ScBS3 (C2/m)

ScBS3 was built from LaBS3 (C2/m) by replacing La by Sc.

Our DFT code relaxed the cell in r2SCAN, with our DFT code's soft PAW datasets, plane waves to 500 eV, Gaussian smearing of 0.02 eV. That geometry also served for G0W0@HSE06 (VASP). A copy was also relaxed with PBEsol (our DFT code).

Computing times, on virtual CPUs of a shared AMD EPYC server
Method | k-points | One run
r2SCAN (our DFT code) | 4×4×6 | 31 s on 1 CPU
PBEsol (our DFT code) | 4×4×6 | 18 s on 1 CPU
r2SCAN+D3(BJ)-ATM+SOC (our DFT code) | 4×4×6 | 59 s on 1 CPU
TASK (GPAW) | 4×4×6 | not given
HSE06 (VASP) | 2×2×3 | not given
B3LYP+SOC (our DFT code) | 2×2×3 | 1.9 min on 1 CPU
G0W0@HSE06 (VASP) | 2×2×4 | not given
evGW0@r2SCAN (VASP) | 2×2×4 | not given
One run is the wall time to compute the 10-atom cell from scratch, at fixed geometry with those k-points, plus any analysis of its bands, orbitals and charges, which differs between methods.

The cell's proportions changed by 23% as it relaxed. The G0W0@HSE06 gap is rough, as its basis and k-mesh aren't fully converged. The formation energy's elemental references include the S8 molecule.

{"space_group": "C2/m (No. 12)", "abc_angstrom": [10.691, 7.82, 3.975], "angles": [90, 92.68, 90], "sites": [["B", "4g", 0, 0.3243, 0], ["S", "4i", 0.4057, 0, 0.2308], ["S", "8j", 0.132, 0.2036, 0.2316], ["Sc", "4i", 0.2291, 0, 0.7548]]}

Sc has 8 S at 2.61 to 2.88 Å; B has 4 S at 1.90 to 1.96 Å.

At 0 K, r2SCAN finds no imaginary vibration at the zone centre.

Property | Method and value
Band gap (eV) | r2SCAN gives 1.39, G0W0@HSE06 gives 2.43, PBEsol gives 0.87
Formation energy (eV/atom) | r2SCAN gives −1.149, PBEsol gives −1.060
Volume per atom (Å³) | r2SCAN gives 16.60, PBEsol gives 15.95
Mean static permittivity | r2SCAN gives 15.6
Bulk modulus (GPa) | PBEsol gives 85
Harmonic-mean electron mass (m_e) | PBEsol gives 2.168

In r2SCAN the gap is indirect; the valence edge is mainly S p. The self-consistent evGW0@r2SCAN in the program VASP gives a band gap of 2.44 eV. TASK in the program GPAW disagrees on the harmonic-mean electron mass, giving 1.383 m_e.